Relaxed structures: KSrSCl

In KSrSCl, every K atom was replaced by Na or Tl. Each began in the structure of KSrSCl, and the atoms and the lattice relaxed within its symmetry.

KSrSCl (R3m), relaxed in PBEsol (VASP):
{"group": "R3m", "cell": {"a": 4.321, "c": 21.647}, "sites": [["Cl", "3a", 0, 0, 0.7639], ["K", "3a", 0, 0, 0.0005], ["S", "3a", 0, 0, 0.2461], ["Sr", "3a", 0, 0, 0.5143]]}

KSrSCl (R3m), relaxed in LDA (SIESTA):
{"group": "R3m", "cell": {"a": 4.263, "c": 21.094}, "sites": [["Cl", "3a", 0, 0, 0.2377], ["K", "3a", 0, 0, 0.9981], ["S", "3a", 0, 0, 0.7528], ["Sr", "3a", 0, 0, 0.4866]]}

NaSrSCl (R3m), relaxed in PBEsol (VASP):
{"group": "R3m", "cell": {"a": 4.218, "c": 19.931}, "sites": [["Cl", "3a", 0, 0, 0.2421], ["Na", "3a", 0, 0, 0.004], ["S", "3a", 0, 0, 0.7437], ["Sr", "3a", 0, 0, 0.4854]]}

NaSrSCl (R3m), relaxed in LDA (SIESTA):
{"group": "R3m", "cell": {"a": 4.169, "c": 19.379}, "sites": [["Cl", "3a", 0, 0, 0.2445], ["Na", "3a", 0, 0, 0.0022], ["S", "3a", 0, 0, 0.7424], ["Sr", "3a", 0, 0, 0.4861]]}

TlSrSCl (R3m), relaxed in PBEsol (VASP):
{"group": "R3m", "cell": {"a": 4.248, "c": 22.987}, "sites": [["Cl", "3a", 0, 0, 0.7755], ["S", "3a", 0, 0, 0.2475], ["Sr", "3a", 0, 0, 0.5118], ["Tl", "3a", 0, 0, 0.99]]}

TlSrSCl (R3m), relaxed in LDA (SIESTA):
{"group": "R3m", "cell": {"a": 4.212, "c": 22.109}, "sites": [["Cl", "3a", 0, 0, 0.2283], ["S", "3a", 0, 0, 0.7521], ["Sr", "3a", 0, 0, 0.489], ["Tl", "3a", 0, 0, 0.0057]]}

TlSrSCl (R3m), held on the lattice of KSrSCl, relaxed in r2SCAN (VASP):
{"group": "R3m", "cell": {"a": 4.369, "c": 21.787}, "sites": [["Cl", "3a", 0, 0, 0.2272], ["S", "3a", 0, 0, 0.7527], ["Sr", "3a", 0, 0, 0.4889], ["Tl", "3a", 0, 0, 0.0064]]}

TlSrSCl (R3m), held on the lattice of KSrSCl, relaxed in PBEsol (VASP):
{"group": "R3m", "cell": {"a": 4.321, "c": 21.647}, "sites": [["Cl", "3a", 0, 0, 0.2272], ["S", "3a", 0, 0, 0.7522], ["Sr", "3a", 0, 0, 0.489], ["Tl", "3a", 0, 0, 0.0069]]}

TlSrSCl (R3m), held on the lattice of KSrSCl, relaxed in LDA (SIESTA):
{"group": "R3m", "cell": {"a": 4.263, "c": 21.097}, "sites": [["Cl", "3a", 0, 0, 0.7702], ["S", "3a", 0, 0, 0.2481], ["Sr", "3a", 0, 0, 0.5103], ["Tl", "3a", 0, 0, 0.9962]]}
